Monoclinic AgAlTe2 from first principles

The starting structure is that of PdSe (P4_2/m), with Pd replaced by equal parts of Ag and Al and Se replaced by Te in one ordered arrangement.

How was it computed?
We optimised the atoms and lattice with plane-wave PBEsol, keeping the symmetry. For comparison we relaxed it with the machine-learned potential PET-OMat-S.

Computing times, on virtual CPUs of a shared Intel Xeon (Granite Rapids) server
Method | k-points | One run
PBEsol | 5×4×5 | 5.4 min on 2 CPUs
PET-OMat-S | n/a | under 1 s on 1 CPU
One run is the wall time to compute the 16-atom cell from scratch, at fixed geometry with those k-points, plus any analysis of its bands, orbitals and charges, which differs between methods.

The density of states is a broadened average over interpolated bands, and can be 20% or more from the value at the Fermi level itself. The k-mesh alone can make changes of about 3% in the density of states, so its trend here is hardly resolved. A review of the runs doubts the density of states, as the average over energy may be far from the value at the Fermi level itself, and can even change the other way.

What does the calculation predict?
Property | Method and value
Formation energy (eV/atom) | PBEsol gives 0.007, PET-OMat-S gives −0.037
Volume per atom (Å³) | PBEsol gives 26.93, PET-OMat-S gives 28.47
Density of states within 0.4 eV of E_F (states/eV per atom) | PBEsol gives 0.47

It has no band gap in PBEsol, and the states at the Fermi level are mainly Te p.

What is known of its stability?
At 0 K, PET-OMat-S finds almost no stiffness against one strain.

Where are the atoms?
The crystal is monoclinic, Pm (No. 6), with a = 7.408 Å, b = 7.802 Å, c = 7.467 Å, β = 93.2°. Its sites are Al 1b (0.338, 1/2, 0.521), 1a (0.480, 0, 0.334), 2c (0.992, 0.335, 0.999); Ag 1a (0.510, 0, 0.691), 1b (0.694, 1/2, 0.474), 1b (0.499, 1/2, 0.998), 1a (0.017, 0, 0.510); Te 2c (0.196, 0.236, 0.304), 2c (0.690, 0.258, 0.194), 2c (0.298, 0.270, 0.798), 2c (0.806, 0.229, 0.691).